Relaxed structures: WHg2TlF6

In WHg2TlF6, one F atom in 18 (site 1 of 2) was replaced by O, S or Cl. All runs used one cell of 30 atoms, in which the atoms and the lattice relaxed.

WHg2TlF6 (Immm), relaxed in PBEsol:
{"group": "Immm", "cell": {"a": 5.834, "b": 7.773, "c": 9.692}, "sites": [["F", "4i", 0, 0, 0.3035], ["F", "8n", 0.2298, 0.1723, 0.5], ["Hg", "4j", 0, 0.5, 0.3273], ["Tl", "2a", 0, 0, 0], ["W", "2c", 0, 0, 0.5]]}

WHg2TlF6 (Immm), relaxed in HISS:
{"group": "Immm", "cell": {"a": 6.162, "b": 7.905, "c": 9.725}, "sites": [["F", "4i", 0, 0, 0.3036], ["F", "8n", 0.2211, 0.1631, 0.5], ["Hg", "4j", 0, 0.5, 0.318], ["Tl", "2a", 0, 0, 0], ["W", "2c", 0, 0, 0.5]]}

WHg2TlF6 (Immm), relaxed in HSE06:
{"group": "Immm", "cell": {"a": 6.361, "b": 7.878, "c": 9.695}, "sites": [["F", "4i", 0, 0, 0.3023], ["F", "8n", 0.215, 0.1641, 0.5], ["Hg", "4j", 0, 0.5, 0.3084], ["Tl", "2a", 0, 0, 0], ["W", "2c", 0, 0, 0.5]]}

O substituting for F (site 1 of 2) in WHg2TlF6 (Immm), 1 in 18, relaxed in r2SCAN:
{"group": "Imm2", "cell": {"a": 7.578, "b": 17.991, "c": 9.553}, "sites": [["F", "2a", 0, 0, 0.6986], ["F", "4d", 0, 0.3325, 0.3002], ["F", "4d", 0, 0.3343, 0.6985], ["F", "8e", 0.1743, 0.4082, 0.4982], ["F", "8e", 0.1744, 0.2583, 0.5005], ["F", "8e", 0.1751, 0.0744, 0.5093], ["Hg", "2b", 0, 0.5, 0.1909], ["Hg", "2b", 0, 0.5, 0.8093], ["Hg", "4d", 0, 0.1646, 0.1919], ["Hg", "4d", 0, 0.1663, 0.8027], ["O", "2a", 0, 0, 0.3093], ["Tl", "2a", 0, 0, 0.9842], ["Tl", "4d", 0, 0.3335, 0.0009], ["W", "2a", 0, 0, 0.4888], ["W", "4d", 0, 0.3333, 0.4993]]}

O substituting for F (site 1 of 2) in WHg2TlF6 (Immm), 1 in 18, relaxed in PBEsol:
{"group": "Imm2", "cell": {"a": 7.789, "b": 17.542, "c": 9.589}, "sites": [["F", "2a", 0, 0, 0.6994], ["F", "4d", 0, 0.3318, 0.3007], ["F", "4d", 0, 0.3348, 0.697], ["F", "8e", 0.171, 0.0761, 0.5102], ["F", "8e", 0.1713, 0.4096, 0.4969], ["F", "8e", 0.1714, 0.257, 0.5008], ["Hg", "2b", 0, 0.5, 0.1726], ["Hg", "2b", 0, 0.5, 0.8289], ["Hg", "4d", 0, 0.1629, 0.1733], ["Hg", "4d", 0, 0.1664, 0.8198], ["O", "2a", 0, 0, 0.3104], ["Tl", "2a", 0, 0, 0.9853], ["Tl", "4d", 0, 0.3319, 0.0012], ["W", "2a", 0, 0, 0.4902], ["W", "4d", 0, 0.3333, 0.4989]]}

O substituting for F (site 1 of 2) in WHg2TlF6 (Immm), 1 in 18, relaxed in HISS:
{"group": "Imm2", "cell": {"a": 7.96, "b": 18.514, "c": 9.682}, "sites": [["F", "2a", 0, 0, 0.6977], ["F", "4d", 0, 0.3309, 0.3011], ["F", "4d", 0, 0.3336, 0.6956], ["F", "8e", 0.1619, 0.4058, 0.4963], ["F", "8e", 0.162, 0.2587, 0.5004], ["F", "8e", 0.1647, 0.0711, 0.5116], ["Hg", "2b", 0, 0.5, 0.1825], ["Hg", "2b", 0, 0.5, 0.8184], ["Hg", "4d", 0, 0.1637, 0.18], ["Hg", "4d", 0, 0.1678, 0.8149], ["O", "2a", 0, 0, 0.3171], ["Tl", "2a", 0, 0, 0.9746], ["Tl", "4d", 0, 0.3308, 0.0029], ["W", "2a", 0, 0, 0.4912], ["W", "4d", 0, 0.3324, 0.4985]]}

O substituting for F (site 1 of 2) in WHg2TlF6 (Immm), 1 in 18, relaxed in HSE06:
{"group": "Imm2", "cell": {"a": 7.937, "b": 19.167, "c": 9.644}, "sites": [["F", "2a", 0, 0, 0.6987], ["F", "4d", 0, 0.3311, 0.3], ["F", "4d", 0, 0.3331, 0.6975], ["F", "8e", 0.1629, 0.4034, 0.4972], ["F", "8e", 0.163, 0.2608, 0.5002], ["F", "8e", 0.1658, 0.0689, 0.511], ["Hg", "2b", 0, 0.5, 0.1915], ["Hg", "2b", 0, 0.5, 0.8077], ["Hg", "4d", 0, 0.1647, 0.1891], ["Hg", "4d", 0, 0.1674, 0.807], ["O", "2a", 0, 0, 0.3145], ["Tl", "2a", 0, 0, 0.9749], ["Tl", "4d", 0, 0.3301, 0.0019], ["W", "2a", 0, 0, 0.4906], ["W", "4d", 0, 0.3323, 0.4988]]}

S substituting for F (site 1 of 2) in WHg2TlF6 (Immm), 1 in 18, relaxed in r2SCAN:
{"group": "Imm2", "cell": {"a": 7.52, "b": 17.71, "c": 10.053}, "sites": [["F", "2a", 0, 0, 0.6967], ["F", "4d", 0, 0.3348, 0.3104], ["F", "4d", 0, 0.3354, 0.6875], ["F", "8e", 0.1757, 0.2579, 0.499], ["F", "8e", 0.1765, 0.0752, 0.5207], ["F", "8e", 0.1778, 0.4099, 0.4987], ["Hg", "2b", 0, 0.5, 0.1935], ["Hg", "2b", 0, 0.5, 0.8173], ["Hg", "4d", 0, 0.1705, 0.1869], ["Hg", "4d", 0, 0.1714, 0.8015], ["S", "2a", 0, 0, 0.2837], ["Tl", "2a", 0, 0, 0.9531], ["Tl", "4d", 0, 0.3328, 0.0067], ["W", "2a", 0, 0, 0.498], ["W", "4d", 0, 0.3345, 0.4991]]}

S substituting for F (site 1 of 2) in WHg2TlF6 (Immm), 1 in 18, relaxed in PBEsol:
{"group": "Imm2", "cell": {"a": 7.767, "b": 17.192, "c": 10.094}, "sites": [["F", "2a", 0, 0, 0.2989], ["F", "4d", 0, 0.3309, 0.6918], ["F", "4d", 0, 0.3377, 0.3169], ["F", "8e", 0.1716, 0.077, 0.4756], ["F", "8e", 0.1718, 0.256, 0.5004], ["F", "8e", 0.1731, 0.4111, 0.5089], ["Hg", "2b", 0, 0.5, 0.1573], ["Hg", "2b", 0, 0.5, 0.8294], ["Hg", "4d", 0, 0.1622, 0.8331], ["Hg", "4d", 0, 0.1736, 0.1791], ["S", "2a", 0, 0, 0.7125], ["Tl", "2a", 0, 0, 0.0414], ["Tl", "4d", 0, 0.3289, 0.987], ["W", "2a", 0, 0, 0.4969], ["W", "4d", 0, 0.334, 0.504]]}

S substituting for F (site 1 of 2) in WHg2TlF6 (Immm), 1 in 18, relaxed in HISS:
{"group": "Imm2", "cell": {"a": 7.871, "b": 17.988, "c": 10.383}, "sites": [["F", "2a", 0, 0, 0.7024], ["F", "4d", 0, 0.3274, 0.3057], ["F", "4d", 0, 0.3394, 0.6724], ["F", "8e", 0.1636, 0.257, 0.497], ["F", "8e", 0.1648, 0.4081, 0.4814], ["F", "8e", 0.1667, 0.0728, 0.533], ["Hg", "2b", 0, 0.5, 0.1872], ["Hg", "2b", 0, 0.5, 0.8359], ["Hg", "4d", 0, 0.1629, 0.1694], ["Hg", "4d", 0, 0.1785, 0.8167], ["S", "2a", 0, 0, 0.3055], ["Tl", "2a", 0, 0, 0.9482], ["Tl", "4d", 0, 0.3311, 0.0282], ["W", "2a", 0, 0, 0.5096], ["W", "4d", 0, 0.3329, 0.4902]]}

S substituting for F (site 1 of 2) in WHg2TlF6 (Immm), 1 in 18, relaxed in HSE06:
{"group": "Imm2", "cell": {"a": 7.82, "b": 18.496, "c": 10.429}, "sites": [["F", "2a", 0, 0, 0.2999], ["F", "4d", 0, 0.3291, 0.6934], ["F", "4d", 0, 0.3381, 0.3269], ["F", "8e", 0.1651, 0.259, 0.5038], ["F", "8e", 0.1664, 0.4065, 0.5162], ["F", "8e", 0.1683, 0.0712, 0.4697], ["Hg", "2b", 0, 0.5, 0.1757], ["Hg", "2b", 0, 0.5, 0.8043], ["Hg", "4d", 0, 0.1646, 0.8186], ["Hg", "4d", 0, 0.1776, 0.1925], ["S", "2a", 0, 0, 0.6972], ["Tl", "2a", 0, 0, 0.0539], ["Tl", "4d", 0, 0.3299, 0.9689], ["W", "2a", 0, 0, 0.4924], ["W", "4d", 0, 0.3332, 0.5089]]}

Cl substituting for F (site 1 of 2) in WHg2TlF6 (Immm), 1 in 18, relaxed in r2SCAN:
{"group": "Imm2", "cell": {"a": 7.537, "b": 17.783, "c": 10.125}, "sites": [["Cl", "2a", 0, 0, 0.7135], ["F", "2a", 0, 0, 0.2933], ["F", "4d", 0, 0.334, 0.316], ["F", "4d", 0, 0.3364, 0.6899], ["F", "8e", 0.1751, 0.2581, 0.5051], ["F", "8e", 0.1771, 0.0758, 0.479], ["F", "8e", 0.1773, 0.4096, 0.5015], ["Hg", "2b", 0, 0.5, 0.1836], ["Hg", "2b", 0, 0.5, 0.804], ["Hg", "4d", 0, 0.1718, 0.1949], ["Hg", "4d", 0, 0.1766, 0.8207], ["Tl", "2a", 0, 0, 0.0321], ["Tl", "4d", 0, 0.3359, 0.999], ["W", "2a", 0, 0, 0.4848], ["W", "4d", 0, 0.3343, 0.5029]]}

Cl substituting for F (site 1 of 2) in WHg2TlF6 (Immm), 1 in 18, relaxed in PBEsol:
{"group": "Imm2", "cell": {"a": 7.773, "b": 17.269, "c": 10.208}, "sites": [["Cl", "2a", 0, 0, 0.7059], ["F", "2a", 0, 0, 0.2892], ["F", "4d", 0, 0.3333, 0.6919], ["F", "4d", 0, 0.336, 0.3211], ["F", "8e", 0.1716, 0.2565, 0.5052], ["F", "8e", 0.1731, 0.0773, 0.4738], ["F", "8e", 0.1731, 0.4112, 0.5084], ["Hg", "2b", 0, 0.5, 0.1598], ["Hg", "2b", 0, 0.5, 0.8269], ["Hg", "4d", 0, 0.1703, 0.843], ["Hg", "4d", 0, 0.1739, 0.1746], ["Tl", "2a", 0, 0, 0.0266], ["Tl", "4d", 0, 0.3345, 0.9946], ["W", "2a", 0, 0, 0.4792], ["W", "4d", 0, 0.3342, 0.5062]]}

Cl substituting for F (site 1 of 2) in WHg2TlF6 (Immm), 1 in 18, relaxed in HISS:
{"group": "Imm2", "cell": {"a": 7.848, "b": 18.131, "c": 10.379}, "sites": [["Cl", "2a", 0, 0, 0.2958], ["F", "2a", 0, 0, 0.7093], ["F", "4d", 0, 0.3357, 0.3109], ["F", "4d", 0, 0.3379, 0.6747], ["F", "8e", 0.1635, 0.2612, 0.4941], ["F", "8e", 0.1645, 0.0767, 0.5262], ["F", "8e", 0.1651, 0.4098, 0.491], ["Hg", "2b", 0, 0.5, 0.1812], ["Hg", "2b", 0, 0.5, 0.833], ["Hg", "4d", 0, 0.1736, 0.1684], ["Hg", "4d", 0, 0.1753, 0.8164], ["Tl", "2a", 0, 0, 0.9638], ["Tl", "4d", 0, 0.3403, 0.0117], ["W", "2a", 0, 0, 0.5209], ["W", "4d", 0, 0.3356, 0.4933]]}

Cl substituting for F (site 1 of 2) in WHg2TlF6 (Immm), 1 in 18, relaxed in HSE06:
{"group": "Imm2", "cell": {"a": 7.81, "b": 18.666, "c": 10.347}, "sites": [["Cl", "2a", 0, 0, 0.7092], ["F", "2a", 0, 0, 0.2953], ["F", "4d", 0, 0.3367, 0.3214], ["F", "4d", 0, 0.3373, 0.6886], ["F", "8e", 0.1647, 0.2628, 0.5054], ["F", "8e", 0.1655, 0.0744, 0.4783], ["F", "8e", 0.1666, 0.4082, 0.5052], ["Hg", "2b", 0, 0.5, 0.1776], ["Hg", "2b", 0, 0.5, 0.8091], ["Hg", "4d", 0, 0.1737, 0.1925], ["Hg", "4d", 0, 0.1768, 0.8202], ["Tl", "2a", 0, 0, 0.037], ["Tl", "4d", 0, 0.3403, 0.9891], ["W", "2a", 0, 0, 0.4837], ["W", "4d", 0, 0.3357, 0.5045]]}
